Relaxed structures: Bi2Sb2SeTe5

In Bi2Sb2SeTe5, one Te atom in 15 (site 3 of 5) was replaced by S or Br. All runs used one cell of 30 atoms, in which the atoms and the lattice relaxed.

Bi2Sb2SeTe5 (Cm), relaxed in rev-vdW-DF2 (VASP):
{"group": "Cm", "cell": {"a": 7.499, "b": 4.334, "c": 20.298, "beta": 97.15}, "sites": [["Bi", "2a", 0.1986, 0, 0.5956], ["Bi", "2a", 0.2031, 0.5, 0.108], ["Sb", "2a", 0.2975, 0.5, 0.3937], ["Sb", "2a", 0.302, 0, 0.906], ["Se", "2a", 0.395, 0, 0.1827], ["Te", "2a", 0.0018, 0, 0.0052], ["Te", "2a", 0.1025, 0, 0.3098], ["Te", "2a", 0.1065, 0.5, 0.8212], ["Te", "2a", 0.3954, 0.5, 0.6847], ["Te", "2a", 0.4976, 0, 0.4931]]}

Bi2Sb2SeTe5 (Cm), relaxed in r2SCAN+D4 (VASP):
{"group": "Cm", "cell": {"a": 7.455, "b": 4.306, "c": 20.765, "beta": 96.92}, "sites": [["Bi", "2a", 0.1975, 0, 0.5931], ["Bi", "2a", 0.2026, 0.5, 0.1057], ["Sb", "2a", 0.2981, 0.5, 0.3963], ["Sb", "2a", 0.3032, 0, 0.9086], ["Se", "2a", 0.3932, 0, 0.1771], ["Te", "2a", 0.0021, 0, 0.0052], ["Te", "2a", 0.1042, 0, 0.3153], ["Te", "2a", 0.1088, 0.5, 0.8269], ["Te", "2a", 0.3931, 0.5, 0.679], ["Te", "2a", 0.4972, 0, 0.4928]]}

Bi2Sb2SeTe5 (Cm), relaxed in LDA (CP2K):
{"group": "Cm", "cell": {"a": 7.416, "b": 4.288, "c": 19.793, "beta": 97.27}, "sites": [["Bi", "2a", 0.1986, 0, 0.5959], ["Bi", "2a", 0.2038, 0.5, 0.1091], ["Sb", "2a", 0.2968, 0.5, 0.3924], ["Sb", "2a", 0.3021, 0, 0.9058], ["Se", "2a", 0.3962, 0, 0.1853], ["Te", "2a", 0.0021, 0, 0.0059], ["Te", "2a", 0.1012, 0, 0.3071], ["Te", "2a", 0.1059, 0.5, 0.8197], ["Te", "2a", 0.396, 0.5, 0.6861], ["Te", "2a", 0.4973, 0, 0.4926]]}

S substituting for Te (site 3 of 5) in Bi2Sb2SeTe5 (Cm), 1 in 15, relaxed in rev-vdW-DF2 (VASP):
30
Lattice="-6.4647 3.7354 -0.0022 6.4621 3.7309 0.0043 -2.1641 -1.2495 -20.1174" pbc="T T T"
Te -4.321 2.484 -20.051
Te -0.011 2.483 -20.024
Te 4.298 2.481 -20.021
Bi -0.017 -0.004 -17.96
Bi -2.162 3.73 -17.958
Bi 2.141 3.72 -17.958
Se -2.167 1.236 -16.439
Se 2.14 1.238 -16.437
Se -0.013 4.971 -16.438
Te -4.299 2.496 -13.868
Te -0.016 2.495 -13.853
Te -2.159 6.207 -13.853
Sb -0.003 -0.002 -12.162
Sb 2.15 3.731 -12.16
Sb -2.161 3.731 -12.139
Te -2.158 1.195 -10.134
Te 2.109 1.266 -10.132
Te 0.034 4.998 -10.131
Bi -4.242 2.529 -8.066
Bi -0.079 2.529 -8.06
Bi -2.161 6.134 -8.06
S -2.163 3.73 -6.675
Te -6.471 3.731 -6.29
Te 2.147 3.729 -6.285
Te -2.153 1.277 -3.649
Te -4.282 4.965 -3.649
Te -0.027 4.963 -3.646
Sb -4.314 2.488 -1.937
Sb 0.002 2.486 -1.933
Sb 4.307 2.491 -1.931

S substituting for Te (site 3 of 5) in Bi2Sb2SeTe5 (Cm), 1 in 15, relaxed in r2SCAN+D4 (VASP):
30
Lattice="-6.4225 3.7109 -0.0021 6.4199 3.7066 0.0041 -2.1493 -1.2409 -20.5755" pbc="T T T"
Te -4.292 2.468 -20.512
Te -0.01 2.467 -20.483
Te 4.27 2.465 -20.48
Bi -0.019 -0.002 -18.417
Bi -2.144 3.708 -18.415
Bi 2.128 3.693 -18.415
Se -2.149 1.228 -16.928
Se 2.128 1.233 -16.926
Se -0.014 4.938 -16.927
Te -4.274 2.478 -14.069
Te -0.014 2.477 -14.059
Te -2.145 6.168 -14.059
Sb -0.003 -0.002 -12.38
Sb -2.146 3.707 -12.376
Sb 2.136 3.706 -12.377
Te -2.144 1.193 -10.371
Te 2.1 1.254 -10.369
Te 0.029 4.963 -10.369
Bi -4.22 2.51 -8.299
Bi -0.072 2.509 -8.296
Bi -2.146 6.102 -8.296
S -2.147 3.706 -6.946
Te -0.005 -0.003 -6.536
Te 2.134 3.705 -6.534
Te -2.14 1.263 -3.617
Te -4.26 4.935 -3.617
Te -0.023 4.933 -3.615
Sb -4.279 2.475 -1.927
Sb -0.004 2.474 -1.924
Sb -2.143 6.178 -1.924

S substituting for Te (site 3 of 5) in Bi2Sb2SeTe5 (Cm), 1 in 15, relaxed in LDA (CP2K):
30
Lattice="-6.3931 3.6962 -0.0033 6.3887 3.6885 0.0065 -2.145 -1.2384 -19.5905" pbc="T T T"
Te -4.279 2.454 -19.512
Te -0.017 2.452 -19.488
Te 4.244 2.45 -19.484
Bi -0.021 -0.008 -17.466
Bi -2.146 3.686 -17.465
Bi 2.111 3.677 -17.463
Se -2.151 1.221 -15.955
Se -4.283 4.913 -15.955
Se -0.019 4.914 -15.953
Te -4.256 2.467 -13.561
Te -0.016 2.465 -13.544
Te -2.138 6.141 -13.544
Sb -0.005 -0.004 -11.87
Sb 2.122 3.688 -11.867
Sb -2.139 3.69 -11.849
Te -2.137 1.181 -9.874
Te 2.082 1.25 -9.871
Te 0.029 4.942 -9.87
Bi -4.195 2.503 -7.847
Bi -0.084 2.502 -7.84
Bi -2.14 6.064 -7.84
S -2.142 3.688 -6.443
Te -6.402 3.69 -6.096
Te 2.119 3.687 -6.09
Te -2.129 1.265 -3.591
Te -4.234 4.911 -3.591
Te -0.028 4.909 -3.585
Sb -4.27 2.46 -1.897
Sb 0.004 2.456 -1.892
Sb 4.257 2.467 -1.889

Br substituting for Te (site 3 of 5) in Bi2Sb2SeTe5 (Cm), 1 in 15, relaxed in rev-vdW-DF2 (VASP):
30
Lattice="-6.5553 3.8343 -0.0122 6.5123 3.7599 0.0244 -2.2267 -1.2856 -19.7448" pbc="T T T"
Te -4.427 2.523 -19.604
Te -0.065 2.5 -19.584
Te 4.289 2.479 -19.572
Bi -0.047 -0.025 -17.574
Bi -2.244 3.784 -17.575
Bi 2.111 3.757 -17.562
Se 2.125 1.227 -16.063
Se -2.231 1.252 -16.075
Se -0.077 5.035 -16.063
Te -4.405 2.536 -13.691
Te -0.038 2.508 -13.672
Te 4.31 2.498 -13.659
Sb -2.245 3.783 -12.102
Sb -0.043 -0.023 -12.004
Sb 2.115 3.759 -11.992
Te -2.212 1.249 -9.969
Te 2.132 1.244 -9.957
Te -0.052 5.049 -9.949
Bi -4.497 2.483 -8.057
Bi 0.073 2.458 -8.026
Bi 4.322 2.619 -8.014
Br -2.232 3.791 -6.365
Te -6.575 3.815 -6.207
Te 2.13 3.778 -6.183
Te -2.187 1.285 -3.517
Te -4.379 5.083 -3.517
Te -0.043 5.055 -3.504
Sb -4.384 2.548 -1.849
Sb -0.02 2.523 -1.831
Sb 4.331 2.506 -1.819

Br substituting for Te (site 3 of 5) in Bi2Sb2SeTe5 (Cm), 1 in 15, relaxed in r2SCAN+D4 (VASP):
30
Lattice="-6.5147 3.8307 -0.0139 6.4546 3.7266 0.0279 -2.2135 -1.278 -20.2043" pbc="T T T"
Te -4.403 2.52 -20.065
Te -0.075 2.484 -20.042
Te 4.245 2.454 -20.028
Bi -0.045 -0.024 -18.021
Bi 2.089 3.734 -18.007
Bi -2.232 3.773 -18.024
Se -2.213 1.254 -16.561
Se -4.404 5.048 -16.561
Se -0.085 5.012 -16.544
Te -4.379 2.533 -13.891
Te -0.045 2.483 -13.871
Te 4.259 2.481 -13.857
Sb -2.259 3.757 -12.337
Sb -0.063 -0.03 -12.224
Sb 2.074 3.722 -12.21
Te -2.206 1.242 -10.21
Te 2.104 1.229 -10.196
Te -0.065 5.024 -10.18
Bi 0.073 2.448 -8.26
Bi -4.464 2.484 -8.298
Bi 4.288 2.6 -8.246
Br -2.235 3.771 -6.619
Te -6.533 3.812 -6.476
Te 2.106 3.755 -6.448
Te -2.179 1.282 -3.49
Te -0.058 5.028 -3.477
Te -4.362 5.064 -3.49
Sb -4.359 2.544 -1.847
Sb -0.034 2.51 -1.827
Sb 4.289 2.477 -1.813

Br substituting for Te (site 3 of 5) in Bi2Sb2SeTe5 (Cm), 1 in 15, relaxed in LDA (CP2K):
30
Lattice="-6.4793 3.7937 -0.0128 6.4334 3.7144 0.0256 -2.2038 -1.2724 -19.2656" pbc="T T T"
Te 4.233 2.446 -19.087
Te -4.379 2.495 -19.119
Te -0.069 2.469 -19.1
Bi -0.049 -0.028 -17.135
Bi -2.224 3.739 -17.135
Bi 2.081 3.712 -17.122
Se -2.21 1.235 -15.642
Se 2.094 1.209 -15.629
Se -0.081 4.976 -15.629
Te -4.356 2.508 -13.408
Te -0.044 2.479 -13.385
Te 4.254 2.463 -13.373
Sb -2.22 3.741 -11.824
Sb -0.042 -0.022 -11.731
Sb 2.089 3.715 -11.718
Te -2.189 1.23 -9.727
Te 2.1 1.23 -9.714
Te -0.054 4.992 -9.705
Bi -4.44 2.46 -7.852
Bi 0.061 2.434 -7.821
Bi 4.267 2.577 -7.808
Br -2.206 3.75 -6.154
Te 2.101 3.734 -6
Te -6.5 3.773 -6.025
Te -2.161 1.269 -3.469
Te -4.332 5.029 -3.469
Te -0.042 4.999 -3.455
Sb -4.337 2.519 -1.819
Sb -0.019 2.491 -1.799
Sb 4.277 2.479 -1.786
